Relaxed structures: HfZr3

In HfZr3, one Hf atom in 6 was replaced by Sc, Ta or W. All runs used one cell of 24 atoms, in which the atoms and the lattice relaxed.

Sc substituting for Hf in HfZr3 (P63/mmc), 1 in 6, relaxed in PBEsol (GPAW):
{"group": "R32", "cell": {"a": 11.026, "c": 15.212}, "sites": [["Hf", "6c", 0, 0, 0.3318], ["Hf", "9e", 0, 0.6658, 0.5], ["Sc", "3a", 0, 0, 0], ["Zr", "9d", 0, 0.5001, 0], ["Zr", "9e", 0, 0.1649, 0.5], ["Zr", "18f", 0.0007, 0.168, 0.8334], ["Zr", "18f", 0.0016, 0.5017, 0.333]]}

Ta substituting for Hf in HfZr3 (P63/mmc), 1 in 6, relaxed in PBEsol (GPAW):
{"group": "R32", "cell": {"a": 10.969, "c": 15.223}, "sites": [["Hf", "6c", 0, 0, 0.3346], ["Hf", "9e", 0, 0.6682, 0.5], ["Ta", "3a", 0, 0, 0], ["Zr", "9d", 0, 0.5002, 0], ["Zr", "9e", 0, 0.1686, 0.5], ["Zr", "18f", 0, 0.1633, 0.1661], ["Zr", "18f", 0.0046, 0.5032, 0.6663]]}

W substituting for Hf in HfZr3 (P63/mmc), 1 in 6, relaxed in PBEsol (GPAW):
{"group": "R32", "cell": {"a": 10.926, "c": 15.231}, "sites": [["Hf", "6c", 0, 0, 0.3351], ["Hf", "9e", 0, 0.6694, 0.5], ["W", "3a", 0, 0, 0], ["Zr", "9d", 0, 0.4994, 0], ["Zr", "9e", 0, 0.1698, 0.5], ["Zr", "18f", 0.0008, 0.1621, 0.8342], ["Zr", "18f", 0.0084, 0.5058, 0.6662]]}
